Relaxed structures: RuIr4

Films of RuIr4 with (100) faces were cut to different thicknesses. Each has the bulk's composition, and bare surfaces. Indices refer to the conventional cell of the ordered crystal (I4/m). On the cubic axes of the simpler crystal in which Ru and Ir aren't told apart, (100) is of the type {310}. The in-plane lattice was held at the bulk's, and all atoms relaxed.

RuIr4 (I4/m), relaxed in r2SCAN+rVV10:
{"group": "I4/m", "cell": {"a": 6.039, "c": 3.821}, "sites": [["Ir", "8h", 0.1013, 0.7011, 0.5], ["Ru", "2a", 0, 0, 0]]}

The (100) surface of RuIr4 (I4/m), 6.0 Å film, relaxed in r2SCAN:
10
Lattice="6.0564 0 0 0 3.8314 0 0 0 18.4437" pbc="T T F"
Ir 5.46 1.916 6.676
Ir 1.139 0 7.206
Ru 3.025 1.916 7.711
Ir 4.841 0 8.34
Ir 0.604 1.916 9.002
Ir 2.424 0 9.442
Ir 4.243 1.916 10.104
Ru 0.003 0 10.733
Ir 1.89 1.916 11.238
Ir 3.625 0 11.768

The (100) surface of RuIr4 (I4/m), 6.0 Å film, relaxed in PBEsol:
10
Lattice="6.033 0 0 0 3.817 0 0 0 18.4437" pbc="T T F"
Ir 5.435 1.909 6.68
Ir 1.139 0 7.211
Ru 3.015 1.909 7.72
Ir 4.817 0 8.337
Ir 0.605 1.909 8.995
Ir 2.412 0 9.449
Ir 4.232 1.909 10.107
Ru 0.001 0 10.723
Ir 1.877 1.909 11.232
Ir 3.614 0 11.763

The (100) surface of RuIr4 (I4/m), 9.0 Å film, relaxed in r2SCAN:
15
Lattice="6.0564 0 0 0 3.8314 0 0 0 21.4602" pbc="T T F"
Ir 5.474 1.916 6.655
Ir 1.172 0 7.201
Ru 3.031 1.916 7.74
Ir 4.836 0 8.279
Ir 0.649 1.916 8.954
Ir 2.446 0 9.484
Ir 4.238 1.916 10.109
Ru 0 0 10.73
Ir 1.819 1.916 11.351
Ir 3.611 0 11.977
Ir 5.407 1.916 12.506
Ir 1.22 0 13.181
Ru 3.025 1.916 13.72
Ir 4.885 0 14.259
Ir 0.583 1.916 14.805

The (100) surface of RuIr4 (I4/m), 9.0 Å film, relaxed in PBEsol:
15
Lattice="6.033 0 0 0 3.817 0 0 0 21.4602" pbc="T T F"
Ir 5.453 1.909 6.668
Ir 1.169 0 7.211
Ru 3.021 1.909 7.748
Ir 4.815 0 8.29
Ir 0.646 1.909 8.959
Ir 2.435 0 9.49
Ir 4.224 1.909 10.113
Ru 0 0 10.73
Ir 1.809 1.909 11.348
Ir 3.598 0 11.97
Ir 5.387 1.909 12.501
Ir 1.218 0 13.17
Ru 3.012 1.909 13.712
Ir 4.864 0 14.249
Ir 0.58 1.909 14.793

The (100) surface of RuIr4 (I4/m), 12.1 Å film, relaxed in r2SCAN:
20
Lattice="6.0564 0 0 0 3.8314 0 0 0 24.4768" pbc="T T F"
Ir 5.474 1.916 6.646
Ir 1.169 0 7.192
Ru 3.028 1.916 7.732
Ir 4.825 0 8.275
Ir 0.64 1.916 8.938
Ir 2.446 0 9.486
Ir 4.235 1.916 10.103
Ru 6.052 0 10.724
Ir 1.813 1.916 11.34
Ir 3.649 0 11.953
Ir 5.436 1.916 12.523
Ir 1.215 0 13.137
Ru 3.033 1.916 13.752
Ir 4.849 0 14.373
Ir 0.583 1.916 14.99
Ir 2.388 0 15.539
Ir 4.259 1.916 16.202
Ru 0 0 16.745
Ir 1.859 1.916 17.284
Ir 3.61 0 17.831

The (100) surface of RuIr4 (I4/m), 12.1 Å film, relaxed in PBEsol:
20
Lattice="6.033 0 0 0 3.817 0 0 0 24.4768" pbc="T T F"
Ir 5.453 1.909 6.664
Ir 1.166 0 7.209
Ru 3.018 1.909 7.747
Ir 4.806 0 8.289
Ir 0.638 1.909 8.95
Ir 2.435 0 9.498
Ir 4.222 1.909 10.113
Ru 6.029 0 10.729
Ir 1.805 1.909 11.342
Ir 3.634 0 11.953
Ir 5.415 1.909 12.524
Ir 1.211 0 13.135
Ru 3.021 1.909 13.747
Ir 4.828 0 14.364
Ir 0.581 1.909 14.979
Ir 2.378 0 15.526
Ir 4.244 1.909 16.187
Ru 6.031 0 16.729
Ir 1.851 1.909 17.268
Ir 3.596 0 17.813

The (100) surface of RuIr4 (I4/m), 15.1 Å film, relaxed in r2SCAN:
25
Lattice="6.0564 0 0 0 3.8314 0 0 0 27.4933" pbc="T T F"
Ir 5.484 1.916 6.64
Ir 1.172 0 7.189
Ru 3.031 1.916 7.728
Ir 4.83 0 8.264
Ir 0.644 1.916 8.93
Ir 2.447 0 9.479
Ir 4.231 1.916 10.095
Ru 6.05 0 10.726
Ir 1.806 1.916 11.328
Ir 3.646 0 11.944
Ir 5.434 1.916 12.524
Ir 1.216 0 13.134
Ru 3.028 1.916 13.747
Ir 4.84 0 14.359
Ir 0.622 1.916 14.97
Ir 2.41 0 15.55
Ir 4.25 1.916 16.165
Ru 0.006 0 16.767
Ir 1.826 1.916 17.398
Ir 3.61 0 18.014
Ir 5.413 1.916 18.563
Ir 1.226 0 19.229
Ru 3.025 1.916 19.765
Ir 4.884 0 20.304
Ir 0.572 1.916 20.853

The (100) surface of RuIr4 (I4/m), 15.1 Å film, relaxed in PBEsol:
25
Lattice="6.033 0 0 0 3.817 0 0 0 27.4933" pbc="T T F"
Ir 5.461 1.909 6.665
Ir 1.171 0 7.211
Ru 3.022 1.909 7.748
Ir 4.811 0 8.287
Ir 0.642 1.909 8.949
Ir 2.437 0 9.496
Ir 4.218 1.909 10.111
Ru 6.027 0 10.735
Ir 1.8 1.909 11.336
Ir 3.631 0 11.95
Ir 5.414 1.909 12.529
Ir 1.212 0 13.137
Ru 3.017 1.909 13.747
Ir 4.821 0 14.357
Ir 0.619 1.909 14.965
Ir 2.402 0 15.544
Ir 4.233 1.909 16.157
Ru 0.006 0 16.758
Ir 1.815 1.909 17.382
Ir 3.596 0 17.997
Ir 5.391 1.909 18.544
Ir 1.222 0 19.206
Ru 3.011 1.909 19.745
Ir 4.862 0 20.282
Ir 0.572 1.909 20.828

The (100) surface of RuIr4 (I4/m), 15.1 Å film, relaxed in r2SCAN+rVV10:
25
Lattice="6.0392 0 0 0 3.8206 0 0 0 27.4933" pbc="T T F"
Ir 5.467 1.91 6.654
Ir 1.173 0 7.203
Ru 3.023 1.91 7.739
Ir 4.819 0 8.281
Ir 0.641 1.91 8.942
Ir 2.439 0 9.492
Ir 4.22 1.91 10.105
Ru 6.034 0 10.733
Ir 1.802 1.91 11.334
Ir 3.635 0 11.948
Ir 5.419 1.91 12.528
Ir 1.213 0 13.136
Ru 3.02 1.91 13.747
Ir 4.827 0 14.357
Ir 0.62 1.91 14.966
Ir 2.404 0 15.545
Ir 4.237 1.91 16.159
Ru 0.005 0 16.76
Ir 1.82 1.91 17.388
Ir 3.6 0 18.002
Ir 5.399 1.91 18.551
Ir 1.22 0 19.212
Ru 3.016 1.91 19.754
Ir 4.866 0 20.29
Ir 0.572 1.91 20.839
